Relaxed structures: CoPd6Zn

One point defect at a time was put into CoPd6Zn: Co vacancy; Zn vacancy; O interstitial. The perfect cell has 32 atoms. Its lattice was held, and the atoms relaxed.

A neutral Co vacancy in CoPd6Zn (P4/mmm), 32-atom cell, spin-polarized, relaxed in r2SCAN:
{"group": "I4/mmm", "cell": {"a": 7.677, "c": 15.591}, "sites": [["Co", "2b", 0, 0, 0.5], ["Co", "4c", 0, 0.5, 0], ["Pd", "8f", 0.25, 0.25, 0.25], ["Pd", "8h", 0.2459, 0.2459, 0], ["Pd", "16n", 0, 0.2495, 0.1248], ["Pd", "16n", 0, 0.2507, 0.378], ["Zn", "4d", 0, 0.5, 0.25], ["Zn", "4e", 0, 0, 0.2509]]}

A neutral Co vacancy in CoPd6Zn (P4/mmm), 32-atom cell, spin-polarized, relaxed in PBEsol:
{"group": "I4/mmm", "cell": {"a": 7.642, "c": 15.298}, "sites": [["Co", "2b", 0, 0, 0.5], ["Co", "4c", 0, 0.5, 0], ["Pd", "8f", 0.25, 0.25, 0.25], ["Pd", "8h", 0.2492, 0.2492, 0], ["Pd", "16n", 0, 0.2502, 0.1229], ["Pd", "16n", 0, 0.2502, 0.3775], ["Zn", "4d", 0, 0.5, 0.25], ["Zn", "4e", 0, 0, 0.2491]]}

A neutral Zn vacancy in CoPd6Zn (P4/mmm), 32-atom cell, spin-polarized, relaxed in r2SCAN:
{"group": "I4/mmm", "cell": {"a": 7.677, "c": 15.591}, "sites": [["Co", "4d", 0, 0.5, 0.25], ["Co", "4e", 0, 0, 0.2489], ["Pd", "8f", 0.25, 0.25, 0.25], ["Pd", "8h", 0.249, 0.249, 0], ["Pd", "16n", 0, 0.2487, 0.1261], ["Pd", "16n", 0, 0.2508, 0.3741], ["Zn", "2b", 0, 0, 0.5], ["Zn", "4c", 0, 0.5, 0]]}

A neutral Zn vacancy in CoPd6Zn (P4/mmm), 32-atom cell, spin-polarized, relaxed in PBEsol:
{"group": "I4/mmm", "cell": {"a": 7.642, "c": 15.298}, "sites": [["Co", "4d", 0, 0.5, 0.25], ["Co", "4e", 0, 0, 0.2493], ["Pd", "8f", 0.25, 0.25, 0.25], ["Pd", "8h", 0.2476, 0.2476, 0], ["Pd", "16n", 0, 0.2485, 0.1269], ["Pd", "16n", 0, 0.2505, 0.3734], ["Zn", "2b", 0, 0, 0.5], ["Zn", "4c", 0, 0.5, 0]]}

A neutral O interstitial in CoPd6Zn (P4/mmm), 32-atom cell, spin-polarized, relaxed in r2SCAN:
{"group": "Immm", "cell": {"a": 7.677, "b": 7.677, "c": 15.591}, "sites": [["Co", "8m", 0.2492, 0, 0.2499], ["O", "2d", 0, 0.5, 0], ["Pd", "4g", 0, 0.2165, 0], ["Pd", "4h", 0, 0.2532, 0.5], ["Pd", "4i", 0, 0, 0.1341], ["Pd", "4i", 0, 0, 0.373], ["Pd", "4j", 0, 0.5, 0.1359], ["Pd", "4j", 0, 0.5, 0.3735], ["Pd", "8l", 0, 0.2493, 0.2529], ["Pd", "16o", 0.2477, 0.2491, 0.1265], ["Zn", "4e", 0.2404, 0.5, 0.5], ["Zn", "4f", 0.228, 0, 0.5]]}

A neutral O interstitial in CoPd6Zn (P4/mmm), 32-atom cell, spin-polarized, relaxed in PBEsol:
{"group": "Immm", "cell": {"a": 7.642, "b": 7.642, "c": 15.298}, "sites": [["Co", "8m", 0.2489, 0, 0.2494], ["O", "2d", 0, 0.5, 0], ["Pd", "4g", 0, 0.2216, 0], ["Pd", "4h", 0, 0.2543, 0.5], ["Pd", "4i", 0, 0, 0.133], ["Pd", "4i", 0, 0, 0.3723], ["Pd", "4j", 0, 0.5, 0.1367], ["Pd", "4j", 0, 0.5, 0.3722], ["Pd", "8l", 0, 0.2484, 0.2524], ["Pd", "16o", 0.2483, 0.2495, 0.1274], ["Zn", "4e", 0.2425, 0.5, 0.5], ["Zn", "4f", 0.2272, 0, 0.5]]}
